Relaxed structures: CaRuO4

In CaRuO4, one Ru atom in 8 was replaced by Os or Ir. All runs used one cell of 48 atoms, in which the atoms and the lattice relaxed.

CaRuO4 (I41/amd), spin-polarized, relaxed in r2SCAN+rVV10:
{"group": "I4_1/amd", "origin": 2, "cell": {"a": 7.321, "c": 6.494}, "sites": [["Ca", "4b", 0, 0.25, 0.375], ["O", "16h", 0, 0.0641, 0.7019], ["Ru", "4a", 0, 0.25, 0.875]]}

Os substituting for Ru in CaRuO4 (I41/amd), 1 in 8, spin-polarized, relaxed in HSE06:
{"group": "I-42m", "cell": {"a": 10.455, "c": 13.08}, "sites": [["Ca", "4c", 0, 0.5, 0], ["Ca", "4e", 0, 0, 0.2514], ["Ca", "8i", 0.2497, 0.2497, 0.8744], ["O", "8i", 0.0916, 0.0916, 0.9122], ["O", "8i", 0.0917, 0.0917, 0.4151], ["O", "8i", 0.1583, 0.1583, 0.7089], ["O", "8i", 0.1584, 0.1584, 0.2099], ["O", "16j", 0.0912, 0.408, 0.335], ["O", "16j", 0.1576, 0.3407, 0.0393], ["Os", "2a", 0, 0, 0], ["Ru", "2b", 0, 0, 0.5], ["Ru", "4d", 0, 0.5, 0.25], ["Ru", "8i", 0.2497, 0.2497, 0.1245]]}

Os substituting for Ru in CaRuO4 (I41/amd), 1 in 8, spin-polarized, relaxed in PBEsol:
{"group": "I-42m", "cell": {"a": 10.386, "c": 12.97}, "sites": [["Ca", "4c", 0, 0.5, 0], ["Ca", "4e", 0, 0, 0.2526], ["Ca", "8i", 0.2494, 0.2494, 0.3742], ["O", "8i", 0.0926, 0.0926, 0.9115], ["O", "8i", 0.0927, 0.0927, 0.413], ["O", "8i", 0.1563, 0.1563, 0.2108], ["O", "8i", 0.1575, 0.1575, 0.7114], ["O", "16j", 0.0921, 0.4066, 0.3369], ["O", "16j", 0.1566, 0.3415, 0.037], ["Os", "2a", 0, 0, 0], ["Ru", "2b", 0, 0, 0.5], ["Ru", "4d", 0, 0.5, 0.25], ["Ru", "8i", 0.2497, 0.2497, 0.1245]]}

Os substituting for Ru in CaRuO4 (I41/amd), 1 in 8, spin-polarized, relaxed in r2SCAN:
{"group": "I-42m", "cell": {"a": 10.41, "c": 13.053}, "sites": [["Ca", "4c", 0, 0.5, 0], ["Ca", "4e", 0, 0, 0.2515], ["Ca", "8i", 0.2498, 0.2498, 0.8744], ["O", "8i", 0.0923, 0.0923, 0.9114], ["O", "8i", 0.0927, 0.0927, 0.414], ["O", "8i", 0.1572, 0.1572, 0.2109], ["O", "8i", 0.1574, 0.1574, 0.7102], ["O", "16j", 0.0921, 0.407, 0.3362], ["O", "16j", 0.1565, 0.3414, 0.0381], ["Os", "2a", 0, 0, 0], ["Ru", "2b", 0, 0, 0.5], ["Ru", "4d", 0, 0.5, 0.25], ["Ru", "8i", 0.2497, 0.2497, 0.1245]]}

Os substituting for Ru in CaRuO4 (I41/amd), 1 in 8, spin-polarized, relaxed in r2SCAN+rVV10:
{"group": "I-42m", "cell": {"a": 10.352, "c": 13.017}, "sites": [["Ca", "4c", 0, 0.5, 0], ["Ca", "4e", 0, 0, 0.2516], ["Ca", "8i", 0.2498, 0.2498, 0.8744], ["O", "8i", 0.0927, 0.0927, 0.9111], ["O", "8i", 0.0931, 0.0931, 0.4138], ["O", "8i", 0.1568, 0.1568, 0.2112], ["O", "8i", 0.1571, 0.1571, 0.7104], ["O", "16j", 0.0924, 0.4064, 0.3364], ["O", "16j", 0.156, 0.3417, 0.0378], ["Os", "2a", 0, 0, 0], ["Ru", "2b", 0, 0, 0.5], ["Ru", "4d", 0, 0.5, 0.25], ["Ru", "8i", 0.2496, 0.2496, 0.1245]]}

Ir substituting for Ru in CaRuO4 (I41/amd), 1 in 8, spin-polarized, relaxed in HSE06:
{"group": "I222", "cell": {"a": 10.435, "b": 10.457, "c": 13.086}, "sites": [["Ca", "2b", 0, 0.5, 0.5], ["Ca", "2d", 0, 0.5, 0], ["Ca", "4i", 0, 0, 0.252], ["Ca", "8k", 0.25, 0.2482, 0.1249], ["Ir", "2a", 0, 0, 0], ["O", "8k", 0.0911, 0.4086, 0.6641], ["O", "8k", 0.092, 0.092, 0.5845], ["O", "8k", 0.0921, 0.4082, 0.1658], ["O", "8k", 0.1036, 0.0741, 0.0909], ["O", "8k", 0.1554, 0.1632, 0.7877], ["O", "8k", 0.1556, 0.3384, 0.9617], ["O", "8k", 0.1593, 0.1567, 0.2917], ["O", "8k", 0.1598, 0.3428, 0.4588], ["Ru", "2c", 0, 0, 0.5], ["Ru", "4j", 0, 0.5, 0.2504], ["Ru", "8k", 0.2484, 0.2499, 0.8748]]}

Ir substituting for Ru in CaRuO4 (I41/amd), 1 in 8, spin-polarized, relaxed in PBEsol:
{"group": "I222", "cell": {"a": 10.341, "b": 10.386, "c": 12.989}, "sites": [["Ca", "2b", 0, 0.5, 0.5], ["Ca", "2d", 0, 0.5, 0], ["Ca", "4i", 0, 0, 0.2525], ["Ca", "8k", 0.2489, 0.2466, 0.1246], ["Ir", "2a", 0, 0, 0], ["O", "8k", 0.0927, 0.4081, 0.6622], ["O", "8k", 0.0934, 0.4067, 0.1641], ["O", "8k", 0.0936, 0.0935, 0.5859], ["O", "8k", 0.1087, 0.0685, 0.0935], ["O", "8k", 0.1531, 0.3383, 0.9634], ["O", "8k", 0.1532, 0.1641, 0.7838], ["O", "8k", 0.1579, 0.1558, 0.2905], ["O", "8k", 0.1588, 0.3446, 0.4597], ["Ru", "2c", 0, 0, 0.5], ["Ru", "4j", 0, 0.5, 0.2503], ["Ru", "8k", 0.2474, 0.2493, 0.8745]]}

Ir substituting for Ru in CaRuO4 (I41/amd), 1 in 8, spin-polarized, relaxed in r2SCAN:
{"group": "I222", "cell": {"a": 10.374, "b": 10.416, "c": 13.071}, "sites": [["Ca", "2b", 0, 0.5, 0.5], ["Ca", "2d", 0, 0.5, 0], ["Ca", "4i", 0, 0, 0.2524], ["Ca", "8k", 0.2494, 0.2474, 0.1248], ["Ir", "2a", 0, 0, 0], ["O", "8k", 0.0922, 0.4079, 0.6628], ["O", "8k", 0.0933, 0.0931, 0.5854], ["O", "8k", 0.0933, 0.4072, 0.1648], ["O", "8k", 0.1068, 0.0712, 0.0923], ["O", "8k", 0.1535, 0.1635, 0.7856], ["O", "8k", 0.1537, 0.3383, 0.9629], ["O", "8k", 0.1586, 0.1557, 0.2909], ["O", "8k", 0.159, 0.3442, 0.4594], ["Ru", "2c", 0, 0, 0.5], ["Ru", "4j", 0, 0.5, 0.2504], ["Ru", "8k", 0.2478, 0.2495, 0.8747]]}

Ir substituting for Ru in CaRuO4 (I41/amd), 1 in 8, spin-polarized, relaxed in r2SCAN+rVV10:
{"group": "I222", "cell": {"a": 10.302, "b": 10.366, "c": 13.029}, "sites": [["Ca", "2b", 0, 0.5, 0.5], ["Ca", "2d", 0, 0.5, 0], ["Ca", "4i", 0, 0, 0.2525], ["Ca", "8k", 0.2493, 0.2474, 0.1245], ["Ir", "2a", 0, 0, 0], ["O", "8k", 0.0926, 0.4076, 0.6624], ["O", "8k", 0.0938, 0.0935, 0.5856], ["O", "8k", 0.0942, 0.4072, 0.1647], ["O", "8k", 0.108, 0.0706, 0.0926], ["O", "8k", 0.1522, 0.1635, 0.7851], ["O", "8k", 0.1527, 0.3382, 0.9633], ["O", "8k", 0.1584, 0.1552, 0.2907], ["O", "8k", 0.1587, 0.3445, 0.4595], ["Ru", "2c", 0, 0, 0.5], ["Ru", "4j", 0, 0.5, 0.2505], ["Ru", "8k", 0.2474, 0.2494, 0.8745]]}
